Relaxed structures: YAl7N8

The amount of C in YAl7N8 was varied, by putting it in place of one N atom (site 2 of 3) in cells of 32 and 16 atoms. In each cell the atoms and the lattice relaxed.

C substituting for N (site 2 of 3) in YAl7N8 (Cmmm), 6.25% C, spin-polarized, relaxed in PBEsol (VASP):
{"group": "Imm2", "cell": {"a": 5.905, "b": 11.948, "c": 8.361}, "sites": [["Al", "2a", 0, 0, 0.9941], ["Al", "2b", 0, 0.5, 0.001], ["Al", "4d", 0, 0.2499, 0.999], ["Al", "4d", 0, 0.2502, 0.5006], ["Al", "8e", 0.2472, 0.131, 0.2517], ["Al", "8e", 0.2479, 0.3699, 0.2491], ["C", "2a", 0, 0, 0.2324], ["N", "2a", 0, 0, 0.766], ["N", "2b", 0, 0.5, 0.2327], ["N", "2b", 0, 0.5, 0.7697], ["N", "4d", 0, 0.2511, 0.7444], ["N", "4d", 0, 0.2519, 0.2562], ["N", "8e", 0.2365, 0.365, 0.0022], ["N", "8e", 0.2374, 0.135, 0.9972], ["Y", "2a", 0, 0, 0.5005], ["Y", "2b", 0, 0.5, 0.5023]]}

C substituting for N (site 2 of 3) in YAl7N8 (Cmmm), 12.5% C, spin-polarized, relaxed in PBEsol (VASP):
16
Lattice="2.958 -4.2018 0 2.958 4.2018 0 0 0 5.9854" pbc="T T T"
N 2.958 -2.054 0
Al 2.958 0.01 0
N 2.958 2.055 0
Al 2.958 4.188 0
Al 1.502 -2.095 1.43
Al 4.414 -2.095 1.43
N 1.405 -0.005 1.366
N 4.511 -0.005 1.366
C 2.958 -2.242 2.993
Y 2.958 0.024 2.993
N 2.958 2.252 2.993
Al 2.958 4.165 2.993
Al 1.502 -2.095 4.556
Al 4.414 -2.095 4.556
N 1.405 -0.005 4.619
N 4.511 -0.005 4.619
